Relaxed structures: Ge5STe4

Biaxial strain was applied to Ge5STe4 in the (001) plane. Positive strain is tensile. Indices refer to the conventional cell of the ordered crystal (Cm). The atoms and the rest of the lattice relaxed, so that the only stress is the imposed one.

Ge5STe4 (Cm), relaxed in r2SCAN (VASP):
{"group": "Cm", "cell": {"a": 7.737, "b": 4.122, "c": 16.799, "beta": 95.81}, "sites": [["Ge", "2a", 0.0115, 0, 0.0013], ["Ge", "2a", 0.1115, 0.5, 0.794], ["Ge", "2a", 0.2165, 0, 0.5858], ["Ge", "2a", 0.3151, 0.5, 0.4158], ["Ge", "2a", 0.4126, 0, 0.2086], ["S", "2a", 0.4375, 0, 0.4923], ["Te", "2a", 0.0628, 0, 0.3061], ["Te", "2a", 0.1622, 0.5, 0.0988], ["Te", "2a", 0.2617, 0, 0.8917], ["Te", "2a", 0.3615, 0.5, 0.6846]]}

Ge5STe4 (Cm), relaxed in PBE (VASP):
{"group": "Cm", "cell": {"a": 7.64, "b": 4.16, "c": 16.997, "beta": 96.52}, "sites": [["Ge", "2a", 0.0069, 0, 0.0006], ["Ge", "2a", 0.1068, 0.5, 0.7934], ["Ge", "2a", 0.2134, 0, 0.5851], ["Ge", "2a", 0.3148, 0.5, 0.4158], ["Ge", "2a", 0.4089, 0, 0.2079], ["S", "2a", 0.4437, 0, 0.4934], ["Te", "2a", 0.0668, 0, 0.3063], ["Te", "2a", 0.1647, 0.5, 0.0991], ["Te", "2a", 0.2637, 0, 0.8922], ["Te", "2a", 0.3633, 0.5, 0.6853]]}

Ge5STe4 (Cm), -1.2% biaxial strain in the (001) plane, relaxed in r2SCAN (VASP):
{"group": "Cm", "cell": {"a": 7.65, "b": 4.071, "c": 16.947, "beta": 95.52}, "sites": [["Ge", "2a", 0.0101, 0, 0.0017], ["Ge", "2a", 0.11, 0.5, 0.7944], ["Ge", "2a", 0.2148, 0, 0.5862], ["Ge", "2a", 0.3144, 0.5, 0.4159], ["Ge", "2a", 0.4116, 0, 0.209], ["S", "2a", 0.4392, 0, 0.492], ["Te", "2a", 0.0645, 0, 0.3058], ["Te", "2a", 0.1633, 0.5, 0.0984], ["Te", "2a", 0.2627, 0, 0.8914], ["Te", "2a", 0.3624, 0.5, 0.6843]]}

Ge5STe4 (Cm), -1.2% biaxial strain in the (001) plane, relaxed in PBEsol (GPAW):
{"group": "Cm", "cell": {"a": 7.191, "b": 4.041, "c": 16.856, "beta": 97.2}, "sites": [["Ge", "2a", 0.0975, 0.5, 0.7919], ["Ge", "2a", 0.2018, 0, 0.5829], ["Ge", "2a", 0.3093, 0.5, 0.4166], ["Ge", "2a", 0.402, 0, 0.2082], ["Ge", "2a", 0.4987, 0.5, 0], ["S", "2a", 0.4581, 0, 0.4948], ["Te", "2a", 0.0755, 0, 0.308], ["Te", "2a", 0.1723, 0.5, 0.1], ["Te", "2a", 0.27, 0, 0.8923], ["Te", "2a", 0.3679, 0.5, 0.6842]]}

Ge5STe4 (Cm), +1.2% biaxial strain in the (001) plane, relaxed in r2SCAN (VASP):
{"group": "Cm", "cell": {"a": 7.835, "b": 4.17, "c": 16.644, "beta": 96.06}, "sites": [["Ge", "2a", 0.0132, 0, 0.0009], ["Ge", "2a", 0.1133, 0.5, 0.7935], ["Ge", "2a", 0.2182, 0, 0.5853], ["Ge", "2a", 0.3158, 0.5, 0.4159], ["Ge", "2a", 0.4135, 0, 0.2083], ["S", "2a", 0.4359, 0, 0.4926], ["Te", "2a", 0.061, 0, 0.3066], ["Te", "2a", 0.1608, 0.5, 0.0992], ["Te", "2a", 0.2607, 0, 0.892], ["Te", "2a", 0.3605, 0.5, 0.6848]]}

Ge5STe4 (Cm), +1.2% biaxial strain in the (001) plane, relaxed in PBEsol (GPAW):
{"group": "Cm", "cell": {"a": 7.365, "b": 4.139, "c": 16.551, "beta": 97.65}, "sites": [["Ge", "2a", 0.0014, 0, 0.9996], ["Ge", "2a", 0.1002, 0.5, 0.7915], ["Ge", "2a", 0.2062, 0, 0.5823], ["Ge", "2a", 0.3124, 0.5, 0.4165], ["Ge", "2a", 0.4044, 0, 0.2077], ["S", "2a", 0.4533, 0, 0.4951], ["Te", "2a", 0.0728, 0, 0.3084], ["Te", "2a", 0.1696, 0.5, 0.1004], ["Te", "2a", 0.2674, 0, 0.8927], ["Te", "2a", 0.3653, 0.5, 0.6848]]}

Ge5STe4 (Cm), +2.4% biaxial strain in the (001) plane, relaxed in r2SCAN (VASP):
{"group": "Cm", "cell": {"a": 7.928, "b": 4.22, "c": 16.499, "beta": 96.29}, "sites": [["Ge", "2a", 0.0142, 0, 0.0005], ["Ge", "2a", 0.1145, 0.5, 0.7931], ["Ge", "2a", 0.22, 0, 0.585], ["Ge", "2a", 0.317, 0.5, 0.4163], ["Ge", "2a", 0.4143, 0, 0.2082], ["S", "2a", 0.4351, 0, 0.4927], ["Te", "2a", 0.0592, 0, 0.3069], ["Te", "2a", 0.1593, 0.5, 0.0993], ["Te", "2a", 0.2595, 0, 0.892], ["Te", "2a", 0.3598, 0.5, 0.6849]]}

Ge5STe4 (Cm), +2.4% biaxial strain in the (001) plane, relaxed in PBEsol (GPAW):
{"group": "Cm", "cell": {"a": 7.453, "b": 4.189, "c": 16.405, "beta": 97.88}, "sites": [["Ge", "2a", 0.0029, 0, 0.9994], ["Ge", "2a", 0.1017, 0.5, 0.7912], ["Ge", "2a", 0.2083, 0, 0.582], ["Ge", "2a", 0.314, 0.5, 0.4166], ["Ge", "2a", 0.4057, 0, 0.2076], ["S", "2a", 0.4511, 0, 0.4952], ["Te", "2a", 0.0713, 0, 0.3086], ["Te", "2a", 0.1682, 0.5, 0.1007], ["Te", "2a", 0.2659, 0, 0.8929], ["Te", "2a", 0.364, 0.5, 0.6849]]}

Ge5STe4 (Cm), +2.4% biaxial strain in the (001) plane, relaxed in PBE (VASP):
{"group": "Cm", "cell": {"a": 7.823, "b": 4.259, "c": 16.712, "beta": 97.0}, "sites": [["Ge", "2a", 0.0099, 0, 0.0001], ["Ge", "2a", 0.1099, 0.5, 0.7927], ["Ge", "2a", 0.2173, 0, 0.5844], ["Ge", "2a", 0.3167, 0.5, 0.4159], ["Ge", "2a", 0.411, 0, 0.2076], ["S", "2a", 0.44, 0, 0.4937], ["Te", "2a", 0.0635, 0, 0.3069], ["Te", "2a", 0.162, 0.5, 0.0997], ["Te", "2a", 0.2614, 0, 0.8925], ["Te", "2a", 0.3614, 0.5, 0.6856]]}

Ge5STe4 (Cm), +2.4% biaxial strain in the (001) plane, other dimensions held, relaxed in r2SCAN (VASP):
{"group": "Cm", "cell": {"a": 7.928, "b": 4.22, "c": 16.803, "beta": 95.97}, "sites": [["Ge", "2a", 0.015, 0, 0.0011], ["Ge", "2a", 0.1157, 0.5, 0.7938], ["Ge", "2a", 0.2214, 0, 0.586], ["Ge", "2a", 0.3168, 0.5, 0.416], ["Ge", "2a", 0.4149, 0, 0.2084], ["S", "2a", 0.4335, 0, 0.4921], ["Te", "2a", 0.0582, 0, 0.3061], ["Te", "2a", 0.1585, 0.5, 0.0988], ["Te", "2a", 0.259, 0, 0.8917], ["Te", "2a", 0.3601, 0.5, 0.6848]]}

Ge5STe4 (Cm), +2.4% biaxial strain in the (001) plane, other dimensions held, relaxed in PBEsol (GPAW):
{"group": "Cm", "cell": {"a": 7.453, "b": 4.189, "c": 16.71, "beta": 97.62}, "sites": [["Ge", "2a", 0.0039, 0, 0.9998], ["Ge", "2a", 0.1033, 0.5, 0.792], ["Ge", "2a", 0.2103, 0, 0.5831], ["Ge", "2a", 0.3136, 0.5, 0.4161], ["Ge", "2a", 0.4062, 0, 0.2075], ["S", "2a", 0.4492, 0, 0.4947], ["Te", "2a", 0.0698, 0, 0.3077], ["Te", "2a", 0.1671, 0.5, 0.1001], ["Te", "2a", 0.2654, 0, 0.8928], ["Te", "2a", 0.3642, 0.5, 0.6852]]}
